Relaxed structures: Cs3Bi2Cl9

In Cs3Bi2Cl9, one Bi atom in 4 was replaced by Cd, Sb or Pb. All runs used one cell of 28 atoms, in which the atoms and the lattice relaxed.

Cs3Bi2Cl9 (P321), relaxed in PBEsol:
{"group": "P321", "cell": {"a": 7.616, "c": 9.414}, "sites": [["Bi", "2d", "1/3", "2/3", 0.814], ["Cl", "3e", 0, 0.4773, 0], ["Cl", "6g", 0.1575, 0.8188, 0.6644], ["Cs", "1a", 0, 0, 0], ["Cs", "2d", "1/3", "2/3", 0.3454]]}

Cs3Bi2Cl9 (P321), relaxed in HSE06:
{"group": "P321", "cell": {"a": 7.816, "c": 9.622}, "sites": [["Bi", "2d", "1/3", "2/3", 0.8181], ["Cl", "3e", 0, 0.4924, 0], ["Cl", "6g", 0.1704, 0.8211, 0.6699], ["Cs", "1a", 0, 0, 0], ["Cs", "2d", "1/3", "2/3", 0.3447]]}

Cs3Bi2Cl9 (P321), relaxed in HISS:
{"group": "P321", "cell": {"a": 7.789, "c": 9.548}, "sites": [["Bi", "2d", "1/3", "2/3", 0.8178], ["Cl", "3e", 0, 0.4755, 0], ["Cl", "6g", 0.1622, 0.8113, 0.6689], ["Cs", "1a", 0, 0, 0], ["Cs", "2d", "1/3", "2/3", 0.3451]]}

Cd substituting for Bi in Cs3Bi2Cl9 (P321), 1 in 4, spin-polarized, relaxed in PBEsol:
28
Lattice="7.4729 0 0 -3.7365 6.4717 0 0 0 18.7305" pbc="T T T"
Cs 0 0 0.033
Bi 3.736 2.157 1.757
Cl 5.586 1.047 3.137
Cl 1.85 1.111 3.137
Cl 3.774 4.314 3.137
Cs 0 4.314 3.637
Cs 3.736 2.157 6.292
Cl -0.004 2.158 6.401
Cl -1.865 5.396 6.401
Cl 1.869 5.389 6.401
Cd 0 4.314 7.656
Cs 0 0 9.139
Cl -1.804 3.274 9.401
Cl 1.803 3.272 9.401
Cl 0.001 6.397 9.401
Bi 3.736 2.157 10.984
Cl 1.897 1.091 12.444
Cl 5.579 1.097 12.444
Cl 3.733 4.283 12.444
Cs 0 4.314 12.451
Cs 3.736 2.157 15.416
Cl 0.038 2.159 15.517
Cl -1.886 5.36 15.517
Cl 1.848 5.425 15.517
Bi 0 4.314 16.926
Cl 3.67 0.018 18.656
Cl 5.622 3.17 18.656
Cl 1.917 3.284 18.656

Sb substituting for Bi in Cs3Bi2Cl9 (P321), 1 in 4, relaxed in PBEsol:
28
Lattice="7.6316 0 0 -3.8158 6.6091 0 0 0 18.6982" pbc="T T T"
Cl -1.785 3.097 0.023
Cl 2.026 3.515 0.023
Cl -0.242 6.606 0.023
Bi 3.816 2.203 1.761
Cl 5.619 1.003 3.169
Cl 1.875 1.241 3.169
Cs 0 4.406 3.174
Cl 3.954 4.365 3.169
Cs 3.816 2.203 6.192
Cl 0.122 2.341 6.211
Cl -1.85 5.333 6.211
Cl 1.727 5.544 6.211
Sb 0 4.406 7.592
Cl 3.579 0.02 9.299
Cl 5.824 3.09 9.299
Cl 2.044 3.499 9.299
Cs 0 0 9.542
Bi 3.816 2.203 11.027
Cl 5.619 0.99 12.457
Cl 1.864 1.248 12.457
Cs 0 4.406 12.539
Cl 3.964 4.371 12.457
Cs 3.816 2.203 15.424
Cl 0.14 2.246 15.565
Cl -1.941 5.365 15.565
Cl 1.801 5.607 15.565
Bi 0 4.406 16.971
Cs 0 0 18.682

Sb substituting for Bi in Cs3Bi2Cl9 (P321), 1 in 4, relaxed in HSE06:
28
Lattice="7.8694 0 0 -3.9347 6.8151 0 0 0 19.0806" pbc="T T T"
Cl -1.826 3.175 0.037
Cl 2.098 3.646 0.037
Cl -0.272 6.809 0.037
Bi 3.935 2.272 1.755
Cl 5.704 1.056 3.185
Cl 1.997 1.348 3.185
Cl 4.103 4.412 3.185
Cs 0 4.543 3.19
Cs 3.935 2.272 6.347
Cl 0.146 2.51 6.381
Cl -1.835 5.434 6.381
Cl 1.688 5.687 6.381
Sb 0 4.543 7.763
Cl 3.641 0.051 9.481
Cl 6.005 3.128 9.481
Cl 2.158 3.636 9.481
Cs 0 0 9.822
Bi 3.935 2.272 11.191
Cl 5.697 1.024 12.655
Cl 1.973 1.369 12.655
Cl 4.134 4.422 12.655
Cs 0 4.543 12.775
Cs 3.935 2.272 15.718
Cl 0.165 2.403 15.95
Cl -1.936 5.471 15.95
Cl 1.771 5.756 15.95
Bi 0 4.543 17.372
Cs 0 0 19.049

Sb substituting for Bi in Cs3Bi2Cl9 (P321), 1 in 4, relaxed in HISS:
28
Lattice="7.9259 0 0 -3.9629 6.864 0 0 0 18.8313" pbc="T T T"
Cl -1.76 3.081 0.051
Cl 2.175 3.799 0.051
Cl -0.415 6.848 0.051
Bi 3.963 2.288 1.722
Cs 0 4.576 3.123
Cl 5.639 0.988 3.15
Cl 1.999 1.486 3.15
Cl 4.25 4.39 3.15
Cs 3.963 2.288 6.285
Cl 0.278 2.591 6.293
Cl -1.858 5.328 6.293
Cl 1.58 5.809 6.293
Sb 0 4.576 7.664
Cl 3.477 0.103 9.319
Cl 6.098 2.96 9.319
Cl 2.314 3.801 9.319
Cs 0 0 9.848
Bi 3.963 2.288 10.993
Cl 5.606 0.909 12.477
Cl 1.947 1.554 12.477
Cl 4.335 4.4 12.477
Cs 0 4.576 12.643
Cs 3.963 2.288 15.476
Cl 0.287 2.467 15.76
Cl -1.97 5.382 15.76
Cl 1.683 5.879 15.76
Bi 0 4.576 17.188
Cs 0 0 18.716

Pb substituting for Bi in Cs3Bi2Cl9 (P321), 1 in 4, spin-polarized, relaxed in PBEsol:
28
Lattice="7.5814 0 0 -3.7907 6.5657 0 0 0 18.7751" pbc="T T T"
Cs 0 0 0.011
Cl 3.671 0.003 -0.001
Cl 5.744 3.177 -0.001
Cl 1.958 3.386 -0.001
Bi 3.791 2.189 1.766
Cl 5.629 1.046 3.172
Cl 1.882 1.168 3.172
Cl 3.861 4.352 3.172
Cs 0 4.377 3.296
Cs 3.791 2.189 6.167
Cl -0.014 2.168 6.261
Cl -1.906 5.494 6.261
Cl 1.92 5.47 6.261
Pb 0 4.377 7.627
Cs 0 0 9.238
Cl -1.88 3.3 9.4
Cl 1.873 3.288 9.4
Cl 0.007 6.544 9.4
Bi 3.791 2.189 11.114
Cl 1.935 1.103 12.533
Cl 5.658 1.124 12.533
Cl 3.778 4.338 12.533
Cs 0 4.377 12.601
Cs 3.791 2.189 15.539
Cl 0.07 2.213 15.609
Cl -1.909 5.398 15.609
Cl 1.839 5.52 15.609
Bi 0 4.377 17.017

Pb substituting for Bi in Cs3Bi2Cl9 (P321), 1 in 4, spin-polarized, relaxed in HSE06:
28
Lattice="7.7929 0 0 -3.8964 6.7488 0 0 0 19.2171" pbc="T T T"
Cs 0 0 0.024
Cl 3.71 0.003 -0.001
Cl 5.936 3.211 -0.001
Cl 2.044 3.535 -0.001
Bi 3.896 2.25 1.754
Cl 5.695 1.075 3.181
Cl 1.98 1.279 3.181
Cl 4.015 4.395 3.181
Cs 0 4.499 3.372
Cs 3.896 2.25 6.3
Cl 0.019 2.302 6.481
Cl -1.912 5.581 6.481
Cl 1.893 5.614 6.481
Pb 0 4.499 7.862
Cs 0 0 9.459
Cl -1.892 3.368 9.619
Cl 1.925 3.426 9.619
Cl -0.034 6.703 9.619
Bi 3.896 2.25 11.33
Cl 2.044 1.194 12.759
Cl 5.737 1.174 12.759
Cl 3.908 4.381 12.759
Cs 0 4.499 12.881
Cs 3.896 2.25 15.921
Cl 0.117 2.353 16.039
Cl -1.917 5.47 16.039
Cl 1.8 5.674 16.039
Bi 0 4.499 17.466
